Relaxed structures: LiTaO3

Films of LiTaO3 with (010) faces were cut to different thicknesses. Each has the bulk's composition, and bare surfaces. Indices refer to the conventional cell of the ordered crystal (Cmcm). The in-plane lattice was held at the bulk's, and all atoms relaxed.

The (010) surface of LiTaO3 (Cmcm), 3.8 Å film, relaxed in PBEsol (VASP):
10
Lattice="5.635 0.0001 0 -0.0001 6.5895 0 0 0 15.7559" pbc="T T F"
O 1.409 0 6.727
Ta 4.226 3.295 7.428
Li 0 0 7.878
Li 2.818 0 7.878
O 0 2.049 7.878
O 2.817 2.049 7.878
O 0 4.54 7.878
O 2.817 4.54 7.878
Ta 1.409 3.295 8.328
O 4.226 0 9.029

The (010) surface of LiTaO3 (Cmcm), 7.5 Å film, relaxed in PBEsol (VASP):
20
Lattice="5.635 0.0001 0 -0.0001 6.5895 0 0 0 19.5191" pbc="T T F"
O 1.409 0 6.745
Ta 4.226 3.295 7.362
Li 2.82 0 7.848
Li 5.632 0 7.848
O 2.846 2.047 7.866
O 5.606 2.047 7.866
O 2.846 4.543 7.866
O 5.606 4.543 7.866
Ta 1.409 3.295 8.444
O 4.226 0 9.297
O 1.409 3.295 10.222
Ta 4.226 0 11.075
O 0.029 1.248 11.653
O 2.789 1.248 11.653
Li 0.003 3.295 11.671
Li 2.815 3.295 11.671
O 0.029 5.342 11.653
O 2.789 5.342 11.653
Ta 1.409 0 12.157
O 4.226 3.295 12.774

The (010) surface of LiTaO3 (Cmcm), 11.3 Å film, relaxed in PBEsol (VASP):
30
Lattice="5.635 0.0001 0 -0.0001 6.5895 0 0 0 23.2824" pbc="T T F"
O 1.409 0 6.753
Ta 4.226 3.295 7.353
Li 2.827 0 7.853
Li 5.625 0 7.853
O 2.844 2.049 7.858
O 5.609 2.049 7.858
O 2.844 4.54 7.858
O 5.609 4.54 7.858
Ta 1.409 3.295 8.439
O 4.226 0 9.266
O 1.409 3.295 10.223
Ta 4.226 0 11.055
O 0 1.262 11.641
O 2.817 1.262 11.641
Li 0 3.295 11.641
Li 2.817 3.295 11.641
O 0 5.328 11.641
O 2.817 5.328 11.641
Ta 1.409 0 12.227
O 4.226 3.295 13.059
O 1.409 0 14.017
Ta 4.226 3.295 14.843
Li 0.01 0 15.429
Li 2.808 0 15.429
O 0.026 2.049 15.424
O 2.791 2.049 15.424
O 0.026 4.54 15.424
O 2.791 4.54 15.424
Ta 1.409 3.295 15.929
O 4.226 0 16.53

The (010) surface of LiTaO3 (Cmcm), 15.1 Å film, relaxed in PBEsol (VASP):
40
Lattice="5.635 0.0001 0 -0.0001 6.5895 0 0 0 27.0456" pbc="T T F"
O 1.409 0 6.742
Ta 4.226 3.295 7.35
Li 2.827 0 7.844
Li 5.626 0 7.844
O 2.844 2.049 7.855
O 5.608 2.049 7.855
O 2.844 4.54 7.855
O 5.608 4.54 7.855
Ta 1.409 3.295 8.436
O 4.226 0 9.257
O 1.409 3.295 10.22
Ta 4.226 0 11.046
O 0.002 1.259 11.635
O 2.815 1.259 11.635
Li 2.827 3.295 11.64
Li 5.625 3.295 11.64
O 0.002 5.331 11.635
O 2.815 5.331 11.635
Ta 1.409 0 12.223
O 4.226 3.295 13.026
O 1.409 0 14.02
Ta 4.226 3.295 14.822
Li 0.01 0 15.405
Li 2.808 0 15.405
O 2.82 2.036 15.411
O 5.633 2.036 15.411
O 2.819 4.554 15.411
O 5.633 4.554 15.411
Ta 1.409 3.295 16
O 4.226 0 16.826
O 1.409 3.295 17.789
Ta 4.226 0 18.61
O 0.027 1.246 19.191
O 2.791 1.246 19.191
Li 0.009 3.295 19.202
Li 2.808 3.295 19.202
O 0.027 5.344 19.191
O 2.791 5.344 19.191
Ta 1.409 0 19.696
O 4.226 3.295 20.304
